Relaxed structures: Hf2WSi3C6

One point defect at a time was put into Hf2WSi3C6: C vacancy (site 3 of 6); C-on-Si antisite (site 1 of 3); C-on-Si antisite (site 2 of 3). The perfect cell has 36 atoms. Its lattice was held, and the atoms relaxed.

A neutral C vacancy (site 3 of 6) in Hf2WSi3C6 (P3m1), 36-atom cell, relaxed in r2SCAN (VASP):
{"group": "P31m", "cell": {"a": 5.645, "c": 16.393}, "sites": [["C", "1a", 0, 0, 0.0414], ["C", "2b", "1/3", "2/3", 0.0395], ["C", "2b", "1/3", "2/3", 0.714], ["C", "3c", 0, 0.3335, 0.5315], ["C", "3c", 0, 0.3341, 0.193], ["C", "3c", 0, 0.6664, 0.3837], ["C", "3c", 0, 0.6748, 0.8878], ["Hf", "3c", 0, 0.3074, 0.6675], ["Hf", "3c", 0, 0.3332, 0.3311], ["Si", "1a", 0, 0, 0.1596], ["Si", "2b", "1/3", "2/3", 0.1588], ["Si", "3c", 0, 0.6666, 0.4979], ["Si", "3c", 0, 0.6685, 0.0046], ["W", "1a", 0, 0, 0.8323], ["W", "2b", "1/3", "2/3", 0.834]]}

A neutral C vacancy (site 3 of 6) in Hf2WSi3C6 (P3m1), 36-atom cell, relaxed in PBEsol (VASP):
{"group": "P31m", "cell": {"a": 5.62, "c": 16.39}, "sites": [["C", "1a", 0, 0, 0.0414], ["C", "2b", "1/3", "2/3", 0.039], ["C", "2b", "1/3", "2/3", 0.7152], ["C", "3c", 0, 0.3331, 0.5321], ["C", "3c", 0, 0.3344, 0.1927], ["C", "3c", 0, 0.6662, 0.3842], ["C", "3c", 0, 0.679, 0.8873], ["Hf", "3c", 0, 0.3073, 0.6676], ["Hf", "3c", 0, 0.3331, 0.3304], ["Si", "1a", 0, 0, 0.1598], ["Si", "2b", "1/3", "2/3", 0.1587], ["Si", "3c", 0, 0.6667, 0.4987], ["Si", "3c", 0, 0.6693, 0.0044], ["W", "1a", 0, 0, 0.828], ["W", "2b", "1/3", "2/3", 0.835]]}

A neutral C-on-Si antisite (site 1 of 3) in Hf2WSi3C6 (P3m1), 36-atom cell, relaxed in r2SCAN (VASP):
{"group": "P31m", "cell": {"a": 5.645, "c": 16.393}, "sites": [["C", "1a", 0, 0, 0.0533], ["C", "1a", 0, 0, 0.153], ["C", "1a", 0, 0, 0.721], ["C", "2b", "1/3", "2/3", 0.0415], ["C", "2b", "1/3", "2/3", 0.7228], ["C", "3c", 0, 0.2902, 0.1888], ["C", "3c", 0, 0.3334, 0.5274], ["C", "3c", 0, 0.6666, 0.3793], ["C", "3c", 0, 0.6706, 0.8931], ["Hf", "3c", 0, 0.331, 0.3263], ["Hf", "3c", 0, 0.3339, 0.6639], ["Si", "2b", "1/3", "2/3", 0.1579], ["Si", "3c", 0, 0.6666, 0.4933], ["Si", "3c", 0, 0.6691, 0.0092], ["W", "1a", 0, 0, 0.8401], ["W", "2b", "1/3", "2/3", 0.8413]]}

A neutral C-on-Si antisite (site 1 of 3) in Hf2WSi3C6 (P3m1), 36-atom cell, relaxed in PBEsol (VASP):
{"group": "P31m", "cell": {"a": 5.62, "c": 16.39}, "sites": [["C", "1a", 0, 0, 0.0541], ["C", "1a", 0, 0, 0.1531], ["C", "1a", 0, 0, 0.7214], ["C", "2b", "1/3", "2/3", 0.0416], ["C", "2b", "1/3", "2/3", 0.7236], ["C", "3c", 0, 0.2849, 0.1882], ["C", "3c", 0, 0.3335, 0.5273], ["C", "3c", 0, 0.6671, 0.3793], ["C", "3c", 0, 0.6709, 0.8932], ["Hf", "3c", 0, 0.3313, 0.3252], ["Hf", "3c", 0, 0.3341, 0.6633], ["Si", "2b", "1/3", "2/3", 0.1585], ["Si", "3c", 0, 0.6667, 0.4936], ["Si", "3c", 0, 0.6699, 0.0096], ["W", "1a", 0, 0, 0.8401], ["W", "2b", "1/3", "2/3", 0.8416]]}

A neutral C-on-Si antisite (site 2 of 3) in Hf2WSi3C6 (P3m1), 36-atom cell, relaxed in r2SCAN (VASP):
{"group": "P31m", "cell": {"a": 5.645, "c": 16.393}, "sites": [["C", "1a", 0, 0, 0.3947], ["C", "1a", 0, 0, 0.4884], ["C", "1a", 0, 0, 0.8897], ["C", "2b", "1/3", "2/3", 0.3816], ["C", "2b", "1/3", "2/3", 0.8898], ["C", "3c", 0, 0.331, 0.7193], ["C", "3c", 0, 0.3336, 0.0421], ["C", "3c", 0, 0.668, 0.1951], ["C", "3c", 0, 0.7104, 0.5239], ["Hf", "3c", 0, 0.6658, 0.6599], ["Hf", "3c", 0, 0.672, 0.333], ["Si", "1a", 0, 0, 0.0065], ["Si", "2b", "1/3", "2/3", 0.0063], ["Si", "2b", "1/3", "2/3", 0.4939], ["Si", "3c", 0, 0.3336, 0.161], ["W", "3c", 0, 0.333, 0.8376]]}

A neutral C-on-Si antisite (site 2 of 3) in Hf2WSi3C6 (P3m1), 36-atom cell, relaxed in PBEsol (VASP):
{"group": "P31m", "cell": {"a": 5.62, "c": 16.39}, "sites": [["C", "1a", 0, 0, 0.3955], ["C", "1a", 0, 0, 0.4891], ["C", "1a", 0, 0, 0.8896], ["C", "2b", "1/3", "2/3", 0.3822], ["C", "2b", "1/3", "2/3", 0.8897], ["C", "3c", 0, 0.3304, 0.7197], ["C", "3c", 0, 0.3336, 0.0421], ["C", "3c", 0, 0.6679, 0.1949], ["C", "3c", 0, 0.7157, 0.5235], ["Hf", "3c", 0, 0.6654, 0.659], ["Hf", "3c", 0, 0.6724, 0.3324], ["Si", "1a", 0, 0, 0.0067], ["Si", "2b", "1/3", "2/3", 0.0064], ["Si", "2b", "1/3", "2/3", 0.4948], ["Si", "3c", 0, 0.3337, 0.1613], ["W", "3c", 0, 0.333, 0.8376]]}
